MgLaLuSiO6 (R3)

This crystal was modelled from MgLa2SiO6 (R-3) by replacing 50% of the La by Lu in an ordered pattern.

We optimised the atoms and lattice with plane-wave r2SCAN in our DFT code, keeping the symmetry. We then ran the hybrid HSE06 (our DFT code) on the result. For comparison we relaxed it with PBEsol (our DFT code) and the machine-learned potential MACE-MPA-0.

Computing times, on virtual CPUs of a shared AMD EPYC server
Method | k-points | One run
r2SCAN (our DFT code) | 6×6×6 | 54 s on 1 CPU
PBEsol (our DFT code) | 6×6×6 | 27 s on 1 CPU
r2SCAN+D3(BJ)-ATM (our DFT code) | 6×6×6 | 92 s on 1 CPU
LMBJ (VASP) | 6×6×6 | not given
HISS (our DFT code) | 3×3×3 | 39 s on 1 CPU
HSE06 (our DFT code) | 3×3×3 | 29 s on 1 CPU
HSE06+BSE (VASP) | 5×5×5 | not given
MACE-MPA-0 | n/a | under 1 s on 1 CPU
One run is the wall time to compute the 10-atom cell from scratch, at fixed geometry with those k-points, plus any analysis of its bands, orbitals and charges, which differs between methods. The time of a method with +BSE in its name includes its semilocal bands and screening, but not the run whose gap it borrows.

Trigonal, R3 (No. 146, hexagonal axes), with a = 5.359 Å, c = 12.887 Å
O 9b (0.0274, 0.4296, 0.2446), 9b (0.2384, 0.3641, 0.0824)
Mg 3a (0, 0, 0.0006)
Si 3a (0, 0, 0.4997)
Lu 3a (0, 0, 0.2675)
La 3a (0, 0, 0.7511)

La has 3 O at 2.38 Å; Lu has 6 O at 2.25 to 2.39 Å; Mg has 6 O at 2.01 to 2.08 Å.

Band gap (eV): r2SCAN gives 5.54, HSE06 gives 6.80, PBEsol gives 4.94
Formation energy (eV/atom): r2SCAN gives −3.382, PBEsol gives −3.199, MACE-MPA-0 gives −3.276
Volume per atom (Å³): r2SCAN gives 10.69, PBEsol gives 10.62, MACE-MPA-0 gives 10.97
Mean static permittivity: r2SCAN gives 19.8, PBEsol gives 20.0
Bulk modulus (GPa): PBEsol gives 163, MACE-MPA-0 gives 141
Harmonic-mean electron mass (m_e): r2SCAN gives 2.877, PBEsol gives 2.344

In r2SCAN the gap is indirect; the valence edge is mainly O p; the conduction edge is mainly La f and Lu d. In VASP, PBEsol gives a harmonic-mean electron mass of 1.942 m_e (while in our DFT code it gives 2.344 m_e).

At 0 K, r2SCAN finds no imaginary vibration at the zone centre. Its r2SCAN energy of mixing from MgLa2SiO6 and MgLu2SiO6 in the R-3 structure is +26 meV/atom.